Relaxed structures: PtInAl

Biaxial strain was applied to PtInAl in the (001) plane. Positive strain is tensile. The atoms and the rest of the lattice relaxed, so that the only stress is the imposed one.

PtInAl (F-43m), +1.2% biaxial strain in the (001) plane, relaxed in PBEsol (VASP):
{"group": "I-4m2", "cell": {"a": 4.406, "c": 6.066}, "sites": [["Al", "2c", 0, 0.5, 0.25], ["In", "2d", 0, 0.5, 0.75], ["Pt", "2a", 0, 0, 0]]}

PtInAl (F-43m), +2.4% biaxial strain in the (001) plane, relaxed in PBEsol (VASP):
{"group": "I-4m2", "cell": {"a": 4.458, "c": 5.981}, "sites": [["Al", "2c", 0, 0.5, 0.25], ["In", "2d", 0, 0.5, 0.75], ["Pt", "2a", 0, 0, 0]]}

PtInAl (F-43m), +3.6% biaxial strain in the (001) plane, relaxed in PBEsol (VASP):
{"group": "I-4m2", "cell": {"a": 4.51, "c": 5.909}, "sites": [["Al", "2d", 0, 0.5, 0.75], ["In", "2c", 0, 0.5, 0.25], ["Pt", "2a", 0, 0, 0]]}

PtInAl (F-43m), +3.6% biaxial strain in the (001) plane, other dimensions held, relaxed in PBEsol (VASP):
{"group": "I-4m2", "cell": {"a": 4.51, "c": 6.157}, "sites": [["Al", "2d", 0, 0.5, 0.75], ["In", "2c", 0, 0.5, 0.25], ["Pt", "2a", 0, 0, 0]]}
